Relaxed structures: Zr3VIn2C2

In Zr3VIn2C2, every V atom was replaced by Ti, Mo or W. Each began in the structure of Zr3VIn2C2, and the atoms and the lattice relaxed within its symmetry.

Zr3VIn2C2 (P3m1), relaxed in optB86b-vdW (VASP):
{"group": "P3m1", "cell": {"a": 3.282, "c": 14.55}, "sites": [["C", "1c", "2/3", "1/3", 0.4343], ["C", "1c", "2/3", "1/3", 0.914], ["In", "1a", 0, 0, 0.6945], ["In", "1b", "1/3", "2/3", 0.1744], ["V", "1b", "1/3", "2/3", 0.8495], ["Zr", "1a", 0, 0, 0.0005], ["Zr", "1a", 0, 0, 0.3482], ["Zr", "1b", "1/3", "2/3", 0.5211]]}

Zr3VIn2C2 (P3m1), relaxed in TM (VASP):
{"group": "P3m1", "cell": {"a": 3.268, "c": 14.559}, "sites": [["C", "1c", "2/3", "1/3", 0.4346], ["C", "1c", "2/3", "1/3", 0.9136], ["In", "1a", 0, 0, 0.6947], ["In", "1b", "1/3", "2/3", 0.1746], ["V", "1b", "1/3", "2/3", 0.8487], ["Zr", "1a", 0, 0, 0.0004], ["Zr", "1a", 0, 0, 0.3485], ["Zr", "1b", "1/3", "2/3", 0.5214]]}

Zr3VIn2C2 (P3m1), relaxed in r2SCAN+SOC (our DFT code):
{"group": "P3m1", "cell": {"a": 3.291, "c": 14.603}, "sites": [["C", "1c", "2/3", "1/3", 0.4342], ["C", "1c", "2/3", "1/3", 0.9139], ["In", "1a", 0, 0, 0.6946], ["In", "1b", "1/3", "2/3", 0.1744], ["V", "1b", "1/3", "2/3", 0.85], ["Zr", "1a", 0, 0, 0], ["Zr", "1a", 0, 0, 0.3486], ["Zr", "1b", "1/3", "2/3", 0.5208]]}

Zr3TiIn2C2 (P3m1), relaxed in r2SCAN+SOC (our DFT code):
{"group": "P3m1", "cell": {"a": 3.31, "c": 14.821}, "sites": [["C", "1c", "2/3", "1/3", 0.4324], ["C", "1c", "2/3", "1/3", 0.9192], ["In", "1a", 0, 0, 0.6887], ["In", "1b", "1/3", "2/3", 0.1766], ["Ti", "1b", "1/3", "2/3", 0.8491], ["Zr", "1a", 0, 0, 0.0054], ["Zr", "1a", 0, 0, 0.3482], ["Zr", "1b", "1/3", "2/3", 0.517]]}

Zr3TiIn2C2 (P3m1), relaxed in HSE06 (our DFT code):
{"group": "P3m1", "cell": {"a": 3.294, "c": 14.814}, "sites": [["C", "1c", "2/3", "1/3", 0.4324], ["C", "1c", "2/3", "1/3", 0.9189], ["In", "1a", 0, 0, 0.6886], ["In", "1b", "1/3", "2/3", 0.1766], ["Ti", "1b", "1/3", "2/3", 0.8495], ["Zr", "1a", 0, 0, 0.0051], ["Zr", "1a", 0, 0, 0.3487], ["Zr", "1b", "1/3", "2/3", 0.5166]]}

Zr3MoIn2C2 (P3m1), relaxed in PBEsol (our DFT code):
{"group": "P3m1", "cell": {"a": 3.265, "c": 14.606}, "sites": [["C", "1c", "2/3", "1/3", 0.4333], ["C", "1c", "2/3", "1/3", 0.9185], ["In", "1a", 0, 0, 0.6906], ["In", "1b", "1/3", "2/3", 0.176], ["Mo", "1b", "1/3", "2/3", 0.8466], ["Zr", "1a", 0, 0, 0.004], ["Zr", "1a", 0, 0, 0.3481], ["Zr", "1b", "1/3", "2/3", 0.5194]]}

Zr3MoIn2C2 (P3m1), relaxed in r2SCAN+SOC (our DFT code):
{"group": "P3m1", "cell": {"a": 3.306, "c": 14.65}, "sites": [["C", "1c", "2/3", "1/3", 0.4332], ["C", "1c", "2/3", "1/3", 0.9181], ["In", "1a", 0, 0, 0.6915], ["In", "1b", "1/3", "2/3", 0.1756], ["Mo", "1b", "1/3", "2/3", 0.8475], ["Zr", "1a", 0, 0, 0.0029], ["Zr", "1a", 0, 0, 0.3482], ["Zr", "1b", "1/3", "2/3", 0.5196]]}

Zr3MoIn2C2 (P3m1), relaxed in HSE06 (our DFT code):
{"group": "P3m1", "cell": {"a": 3.293, "c": 14.623}, "sites": [["C", "1c", "2/3", "1/3", 0.4332], ["C", "1c", "2/3", "1/3", 0.9179], ["In", "1a", 0, 0, 0.6922], ["In", "1b", "1/3", "2/3", 0.1754], ["Mo", "1b", "1/3", "2/3", 0.8483], ["Zr", "1a", 0, 0, 0.0017], ["Zr", "1a", 0, 0, 0.3486], ["Zr", "1b", "1/3", "2/3", 0.5192]]}

Zr3WIn2C2 (P3m1), relaxed in PBEsol (our DFT code):
{"group": "P3m1", "cell": {"a": 3.26, "c": 14.621}, "sites": [["C", "1c", "2/3", "1/3", 0.4334], ["C", "1c", "2/3", "1/3", 0.9183], ["In", "1a", 0, 0, 0.6899], ["In", "1b", "1/3", "2/3", 0.1762], ["W", "1b", "1/3", "2/3", 0.8463], ["Zr", "1a", 0, 0, 0.0047], ["Zr", "1a", 0, 0, 0.3481], ["Zr", "1b", "1/3", "2/3", 0.5196]]}

Zr3WIn2C2 (P3m1), relaxed in optB86b-vdW (VASP):
{"group": "P3m1", "cell": {"a": 3.281, "c": 14.666}, "sites": [["C", "1c", "2/3", "1/3", 0.4334], ["C", "1c", "2/3", "1/3", 0.9184], ["In", "1a", 0, 0, 0.6899], ["In", "1b", "1/3", "2/3", 0.1761], ["W", "1b", "1/3", "2/3", 0.8461], ["Zr", "1a", 0, 0, 0.0048], ["Zr", "1a", 0, 0, 0.3479], ["Zr", "1b", "1/3", "2/3", 0.5198]]}

Zr3WIn2C2 (P3m1), relaxed in TM (VASP):
{"group": "P3m1", "cell": {"a": 3.266, "c": 14.692}, "sites": [["C", "1c", "2/3", "1/3", 0.4333], ["C", "1c", "2/3", "1/3", 0.9183], ["In", "1a", 0, 0, 0.6902], ["In", "1b", "1/3", "2/3", 0.1761], ["W", "1b", "1/3", "2/3", 0.8461], ["Zr", "1a", 0, 0, 0.0048], ["Zr", "1a", 0, 0, 0.3479], ["Zr", "1b", "1/3", "2/3", 0.5198]]}

Zr3WIn2C2 (P3m1), relaxed in r2SCAN+SOC (our DFT code):
{"group": "P3m1", "cell": {"a": 3.299, "c": 14.659}, "sites": [["C", "1c", "2/3", "1/3", 0.4334], ["C", "1c", "2/3", "1/3", 0.9176], ["In", "1a", 0, 0, 0.6909], ["In", "1b", "1/3", "2/3", 0.1757], ["W", "1b", "1/3", "2/3", 0.8471], ["Zr", "1a", 0, 0, 0.0036], ["Zr", "1a", 0, 0, 0.3483], ["Zr", "1b", "1/3", "2/3", 0.5199]]}

Zr3WIn2C2 (P3m1), relaxed in HSE06 (our DFT code):
{"group": "P3m1", "cell": {"a": 3.276, "c": 14.7}, "sites": [["C", "1c", "2/3", "1/3", 0.4332], ["C", "1c", "2/3", "1/3", 0.9184], ["In", "1a", 0, 0, 0.6909], ["In", "1b", "1/3", "2/3", 0.1759], ["W", "1b", "1/3", "2/3", 0.8468], ["Zr", "1a", 0, 0, 0.0035], ["Zr", "1a", 0, 0, 0.3488], ["Zr", "1b", "1/3", "2/3", 0.519]]}
